Relaxed structures: Li2BeSiSe4

In Li2BeSiSe4, every Si atom was replaced by Ge or Sn. Each began in the structure of Li2BeSiSe4, and the atoms and the lattice relaxed within its symmetry.

Li2BeSiSe4 (I-4), relaxed in TM (VASP):
{"group": "I-4", "cell": {"a": 5.768, "c": 9.881}, "sites": [["Be", "2b", 0, 0, 0.5], ["Li", "2a", 0, 0, 0], ["Li", "2d", 0, 0.5, 0.75], ["Se", "8g", 0.2105, 0.2494, 0.3794], ["Si", "2c", 0, 0.5, 0.25]]}

Li2BeGeSe4 (I-4), relaxed in r2SCAN (our DFT code):
{"group": "I-4", "cell": {"a": 5.822, "c": 10.218}, "sites": [["Be", "2b", 0, 0, 0.5], ["Ge", "2c", 0, 0.5, 0.25], ["Li", "2a", 0, 0, 0], ["Li", "2d", 0, 0.5, 0.75], ["Se", "8g", 0.2148, 0.2436, 0.3824]]}

Li2BeGeSe4 (I-4), relaxed in PBEsol (our DFT code):
{"group": "I-4", "cell": {"a": 5.804, "c": 10.097}, "sites": [["Be", "2b", 0, 0, 0.5], ["Ge", "2c", 0, 0.5, 0.25], ["Li", "2a", 0, 0, 0], ["Li", "2d", 0, 0.5, 0.75], ["Se", "8g", 0.2164, 0.2421, 0.3838]]}

Li2BeGeSe4 (I-4), relaxed in TM (VASP):
{"group": "I-4", "cell": {"a": 5.794, "c": 10.068}, "sites": [["Be", "2b", 0, 0, 0.5], ["Ge", "2c", 0, 0.5, 0.25], ["Li", "2a", 0, 0, 0], ["Li", "2d", 0, 0.5, 0.75], ["Se", "8g", 0.2173, 0.2424, 0.383]]}

Li2BeSnSe4 (I-4), relaxed in r2SCAN (our DFT code):
{"group": "I-4", "cell": {"a": 5.857, "c": 10.753}, "sites": [["Be", "2b", 0, 0, 0.5], ["Li", "2a", 0, 0, 0], ["Li", "2d", 0, 0.5, 0.75], ["Se", "8g", 0.2282, 0.7718, 0.613], ["Sn", "2c", 0, 0.5, 0.25]]}

Li2BeSnSe4 (I-4), relaxed in PBEsol (our DFT code):
{"group": "I-4", "cell": {"a": 5.827, "c": 10.648}, "sites": [["Be", "2b", 0, 0, 0.5], ["Li", "2a", 0, 0, 0], ["Li", "2d", 0, 0.5, 0.75], ["Se", "8g", 0.2267, 0.7698, 0.6116], ["Sn", "2c", 0, 0.5, 0.25]]}

Li2BeSnSe4 (I-4), relaxed in TM (VASP):
{"group": "I-4", "cell": {"a": 5.802, "c": 10.67}, "sites": [["Be", "2b", 0, 0, 0.5], ["Li", "2a", 0, 0, 0], ["Li", "2d", 0, 0.5, 0.75], ["Se", "8g", 0.2265, 0.7682, 0.6124], ["Sn", "2c", 0, 0.5, 0.25]]}

Li2BeGeSe4 (I-4), held on the lattice of Li2BeSiSe4, relaxed in r2SCAN (our DFT code):
{"group": "I-4", "cell": {"a": 5.797, "c": 10.021}, "sites": [["Be", "2b", 0, 0, 0.5], ["Ge", "2c", 0, 0.5, 0.25], ["Li", "2a", 0, 0, 0], ["Li", "2d", 0, 0.5, 0.75], ["Se", "8g", 0.2169, 0.2431, 0.3828]]}

Li2BeGeSe4 (I-4), held on the lattice of Li2BeSiSe4, relaxed in PBEsol (our DFT code):
{"group": "I-4", "cell": {"a": 5.784, "c": 9.886}, "sites": [["Be", "2b", 0, 0, 0.5], ["Ge", "2c", 0, 0.5, 0.25], ["Li", "2a", 0, 0, 0], ["Li", "2d", 0, 0.5, 0.75], ["Se", "8g", 0.2184, 0.2417, 0.3843]]}

Li2BeGeSe4 (I-4), held on the lattice of Li2BeSiSe4, relaxed in TM (VASP):
{"group": "I-4", "cell": {"a": 5.768, "c": 9.881}, "sites": [["Be", "2b", 0, 0, 0.5], ["Ge", "2c", 0, 0.5, 0.25], ["Li", "2a", 0, 0, 0], ["Li", "2d", 0, 0.5, 0.75], ["Se", "8g", 0.2194, 0.2419, 0.3835]]}
